Relaxed structures: HfZr2TaSe8

In HfZr2TaSe8, every Se atom was replaced by S or Te. Each began in the structure of HfZr2TaSe8, and the atoms and the lattice relaxed within its symmetry.

HfZr2TaS8 (P2/m), held on the lattice of HfZr2TaSe8, relaxed in PBE+D3(BJ) (VASP):
{"group": "P2/m", "cell": {"a": 6.326, "b": 3.644, "c": 12.116, "beta": 90.04}, "sites": [["Hf", "1e", 0.5, 0.5, 0], ["S", "2m", 0.3248, 0, 0.1183], ["S", "2m", 0.3333, 0, 0.621], ["S", "2n", 0.1591, 0.5, 0.8823], ["S", "2n", 0.1667, 0.5, 0.379], ["Ta", "1a", 0, 0, 0], ["Zr", "1c", 0, 0, 0.5], ["Zr", "1h", 0.5, 0.5, 0.5]]}
